Ba4AsBr4Cl (Immm)

This crystal was derived from Ba4AsBr5 (Immm) by replacing 20% of the Br by Cl in an ordered pattern.

How was it computed?
We optimised the atoms and lattice with plane-wave HSE06 in our DFT code, keeping the symmetry. For comparison we relaxed it with r2SCAN (our DFT code) and the machine-learned potential PET-OMat-S.

Computing times, on virtual CPUs of a shared AMD EPYC server
Method | k-points | One run
HSE06 (our DFT code) | 3×3×3 | 44 s on 2 CPUs
r2SCAN (our DFT code) | 5×5×5 | 89 s on 1 CPU
LAK (VASP) | 5×5×5 | not given
DD-r2SCANH (our DFT code) | 3×3×3 | 1.8 min on 2 CPUs
PET-OMat-S | n/a | under 1 s on 1 CPU
One run is the wall time to compute the 10-atom cell from scratch, at fixed geometry with those k-points, plus any analysis of its bands, orbitals and charges, which differs between methods. One run of DD-r2SCANH (our DFT code) leaves out the run for its permittivity. Semilocal runs correct the energies, forces and stresses of HSE06 (our DFT code) for a coarse k-mesh, and a single run's time leaves them out.

The formation energy's elemental references include the Br2 molecule. The HSE06 k-mesh is coarse, which can put its gap about 0.05 eV off.

Where are the atoms?
The crystal is orthorhombic (Immm). Its primitive cell in extended XYZ format, in Å:
10
Lattice="-4.841 0 0 0 8.7673 0 2.4205 -4.3837 -9.3744" pbc="T T T"
As -2.421 4.384 0
Cl -2.421 0 0
Br -2.421 -2.208 -6.142
Br 0 6.592 -3.232
Br -2.421 2.208 -6.142
Br 0 2.175 -3.232
Ba 0 2.188 0
Ba 0 6.58 0
Ba -2.421 4.384 -3.354
Ba 0 0 -6.02

What does the calculation predict?
Property | HSE06 | r2SCAN | PET-OMat-S
Band gap (eV) | 2.29 | 1.84 | n/a
Formation energy (eV/atom) | −2.250 | −2.382 | −2.119
Volume per atom (Å³) | 39.79 | 39.53 | 40.80
Bulk modulus (GPa) | n/a | n/a | 18
Harmonic-mean electron mass (m_e) | n/a | 0.513 | n/a
Shear modulus (GPa) | n/a | n/a | 10

In HSE06 the gap is direct. The hybrid DD-r2SCANH in our DFT code disagrees on the band gap, giving 3.25 eV.

What is known of its stability?
At 0 K, HSE06 finds no imaginary vibration at the zone centre. Its HSE06 energy of mixing from Ba4AsBr5 and Ba4AsCl5 in the Immm structure is +7 meV/atom.